Relaxed structures: Ba2NdNbO6

In Ba2NdNbO6, every Nd atom was replaced by Sc or La. Each began in the structure of Ba2NdNbO6, and the atoms and the lattice relaxed within its symmetry.

Ba2NdNbO6 (C2/m), spin-polarized, relaxed in PBEsol (VASP):
{"group": "C2/m", "cell": {"a": 10.356, "b": 5.985, "c": 6.052, "beta": 125.3}, "sites": [["Ba", "4i", 0.2487, 0, 0.7435], ["Nb", "2d", 0, 0.5, 0.5], ["Nd", "2a", 0, 0, 0], ["O", "4i", 0.2312, 0.5, 0.7968], ["O", "8j", 0.0357, 0.2655, 0.3056]]}

Ba2ScNbO6 (C2/m), held on the lattice of Ba2NdNbO6, relaxed in PBEsol (VASP):
{"group": "C2/m", "cell": {"a": 10.356, "b": 5.985, "c": 6.052, "beta": 125.3}, "sites": [["Ba", "4i", 0.2495, 0, 0.7489], ["Nb", "2d", 0, 0.5, 0.5], ["O", "4i", 0.2411, 0.5, 0.7406], ["O", "8j", 0.0003, 0.2593, 0.2608], ["Sc", "2a", 0, 0, 0]]}
